Relaxed structures: Ba2CuZn

In Ba2CuZn, every Ba atom was replaced by Ca, Sr, La or Eu. Each began in the structure of Ba2CuZn, and the atoms and the lattice relaxed within its symmetry.

Ba2CuZn (R3m), relaxed in rVV10 (our DFT code):
{"group": "R3m", "cell": {"a": 4.55, "c": 24.697}, "sites": [["Ba", "3a", 0, 0, 0.1721], ["Ba", "3a", 0, 0, 0.9981], ["Cu", "3a", 0, 0, 0.4184], ["Zn", "3a", 0, 0, 0.7517]]}

Ba2CuZn (R3m), relaxed in optPBE-vdW (VASP):
{"group": "R3m", "cell": {"a": 4.572, "c": 24.935}, "sites": [["Ba", "3a", 0, 0, 0.1712], ["Ba", "3a", 0, 0, 0.9991], ["Cu", "3a", 0, 0, 0.4184], ["Zn", "3a", 0, 0, 0.7517]]}

Ba2CuZn (R3m), relaxed in r2SCAN+D3(BJ) (our DFT code):
{"group": "R3m", "cell": {"a": 4.488, "c": 25.28}, "sites": [["Ba", "3a", 0, 0, 0.8306], ["Ba", "3a", 0, 0, 0.9992], ["Cu", "3a", 0, 0, 0.5816], ["Zn", "3a", 0, 0, 0.2483]]}

Ba2CuZn (R3m), relaxed in HSE06+D3(BJ) (our DFT code):
{"group": "R3m", "cell": {"a": 4.457, "c": 24.658}, "sites": [["Ba", "3a", 0, 0, 0.1731], ["Ba", "3a", 0, 0, 0.9971], ["Cu", "3a", 0, 0, 0.4184], ["Zn", "3a", 0, 0, 0.7518]]}

Ba2CuZn (R3m), relaxed in vdW-DF (SIESTA):
{"group": "R3m", "cell": {"a": 4.6, "c": 24.781}, "sites": [["Ba", "3a", 0, 0, 0.002], ["Ba", "3a", 0, 0, 0.8276], ["Cu", "3a", 0, 0, 0.5812], ["Zn", "3a", 0, 0, 0.2487]]}

Ca2CuZn (R3m), relaxed in optPBE-vdW (VASP):
{"group": "R3m", "cell": {"a": 4.3, "c": 20.998}, "sites": [["Ca", "3a", 0, 0, 0.0046], ["Ca", "3a", 0, 0, 0.8249], ["Cu", "3a", 0, 0, 0.5822], ["Zn", "3a", 0, 0, 0.2478]]}

Ca2CuZn (R3m), relaxed in r2SCAN+D3(BJ) (our DFT code):
{"group": "R3m", "cell": {"a": 4.208, "c": 21.113}, "sites": [["Ca", "3a", 0, 0, 0.1745], ["Ca", "3a", 0, 0, 0.9958], ["Cu", "3a", 0, 0, 0.4181], ["Zn", "3a", 0, 0, 0.7519]]}

Ca2CuZn (R3m), relaxed in HSE06+D3(BJ) (our DFT code):
{"group": "R3m", "cell": {"a": 4.27, "c": 20.111}, "sites": [["Ca", "3a", 0, 0, 0.1764], ["Ca", "3a", 0, 0, 0.994], ["Cu", "3a", 0, 0, 0.4181], ["Zn", "3a", 0, 0, 0.7519]]}

Sr2CuZn (R3m), relaxed in rVV10 (our DFT code):
{"group": "R3m", "cell": {"a": 4.43, "c": 22.954}, "sites": [["Cu", "3a", 0, 0, 0.4182], ["Sr", "3a", 0, 0, 0.1735], ["Sr", "3a", 0, 0, 0.9968], ["Zn", "3a", 0, 0, 0.7519]]}

Sr2CuZn (R3m), relaxed in optPBE-vdW (VASP):
{"group": "R3m", "cell": {"a": 4.447, "c": 23.146}, "sites": [["Cu", "3a", 0, 0, 0.4182], ["Sr", "3a", 0, 0, 0.1731], ["Sr", "3a", 0, 0, 0.9972], ["Zn", "3a", 0, 0, 0.7519]]}

Sr2CuZn (R3m), relaxed in r2SCAN+D3(BJ) (our DFT code):
{"group": "R3m", "cell": {"a": 4.344, "c": 23.449}, "sites": [["Cu", "3a", 0, 0, 0.5817], ["Sr", "3a", 0, 0, 0.0022], ["Sr", "3a", 0, 0, 0.8275], ["Zn", "3a", 0, 0, 0.2481]]}

Sr2CuZn (R3m), relaxed in HSE06+D3(BJ) (our DFT code):
{"group": "R3m", "cell": {"a": 4.367, "c": 22.668}, "sites": [["Cu", "3a", 0, 0, 0.5816], ["Sr", "3a", 0, 0, 0.0046], ["Sr", "3a", 0, 0, 0.8251], ["Zn", "3a", 0, 0, 0.2482]]}

La2CuZn (R3m), relaxed in optPBE-vdW (VASP):
{"group": "R3m", "cell": {"a": 4.518, "c": 18.079}, "sites": [["Cu", "3a", 0, 0, 0.4133], ["La", "3a", 0, 0, 0.1803], ["La", "3a", 0, 0, 0.9906], ["Zn", "3a", 0, 0, 0.7562]]}

La2CuZn (R3m), relaxed in r2SCAN+D3(BJ) (our DFT code):
{"group": "R3m", "cell": {"a": 4.456, "c": 17.068}, "sites": [["Cu", "3a", 0, 0, 0.4133], ["La", "3a", 0, 0, 0.1838], ["La", "3a", 0, 0, 0.9874], ["Zn", "3a", 0, 0, 0.7559]]}

La2CuZn (R3m), relaxed in HSE06+D3(BJ) (our DFT code) (doubtful: it relaxed to a cell whose proportions differ from the given one's by over 8%):
{"group": "R3m", "cell": {"a": 4.441, "c": 15.922}, "sites": [["Cu", "3a", 0, 0, 0.4154], ["La", "3a", 0, 0, 0.1904], ["La", "3a", 0, 0, 0.9806], ["Zn", "3a", 0, 0, 0.754]]}

La2CuZn (R3m), relaxed in vdW-DF (SIESTA):
{"group": "R3m", "cell": {"a": 4.538, "c": 18.532}, "sites": [["Cu", "3a", 0, 0, 0.5856], ["La", "3a", 0, 0, 0.0092], ["La", "3a", 0, 0, 0.8203], ["Zn", "3a", 0, 0, 0.2446]]}

Eu2CuZn (R3m), spin-polarized, relaxed in optPBE-vdW (VASP):
{"group": "R3m", "cell": {"a": 4.358, "c": 20.897}, "sites": [["Cu", "3a", 0, 0, 0.4175], ["Eu", "3a", 0, 0, 0.1768], ["Eu", "3a", 0, 0, 0.9935], ["Zn", "3a", 0, 0, 0.7526]]}

Eu2CuZn (R3m), spin-polarized, relaxed in r2SCAN+D3(BJ) (our DFT code):
{"group": "R3m", "cell": {"a": 4.279, "c": 20.529}, "sites": [["Cu", "3a", 0, 0, 0.4173], ["Eu", "3a", 0, 0, 0.1783], ["Eu", "3a", 0, 0, 0.992], ["Zn", "3a", 0, 0, 0.7528]]}

Eu2CuZn (R3m), spin-polarized, relaxed in HSE06+D3(BJ) (our DFT code):
{"group": "R3m", "cell": {"a": 4.303, "c": 21.483}, "sites": [["Cu", "3a", 0, 0, 0.4178], ["Eu", "3a", 0, 0, 0.1777], ["Eu", "3a", 0, 0, 0.9925], ["Zn", "3a", 0, 0, 0.7524]]}

Sr2CuZn (R3m), held on the lattice of Ba2CuZn, relaxed in rVV10 (our DFT code):
{"group": "R3m", "cell": {"a": 4.55, "c": 24.697}, "sites": [["Cu", "3a", 0, 0, 0.4183], ["Sr", "3a", 0, 0, 0.0028], ["Sr", "3a", 0, 0, 0.1675], ["Zn", "3a", 0, 0, 0.7518]]}

Sr2CuZn (R3m), held on the lattice of Ba2CuZn, relaxed in optPBE-vdW (VASP):
{"group": "R3m", "cell": {"a": 4.571, "c": 24.941}, "sites": [["Cu", "3a", 0, 0, 0.5817], ["Sr", "3a", 0, 0, 0.8331], ["Sr", "3a", 0, 0, 0.9966], ["Zn", "3a", 0, 0, 0.2482]]}

Sr2CuZn (R3m), held on the lattice of Ba2CuZn, relaxed in r2SCAN+D3(BJ) (our DFT code):
{"group": "R3m", "cell": {"a": 4.488, "c": 25.28}, "sites": [["Cu", "3a", 0, 0, 0.5817], ["Sr", "3a", 0, 0, 0.8348], ["Sr", "3a", 0, 0, 0.9949], ["Zn", "3a", 0, 0, 0.2482]]}

Sr2CuZn (R3m), held on the lattice of Ba2CuZn, relaxed in HSE06+D3(BJ) (our DFT code):
{"group": "R3m", "cell": {"a": 4.457, "c": 24.657}, "sites": [["Cu", "3a", 0, 0, 0.4183], ["Sr", "3a", 0, 0, 0.0005], ["Sr", "3a", 0, 0, 0.1697], ["Zn", "3a", 0, 0, 0.7519]]}
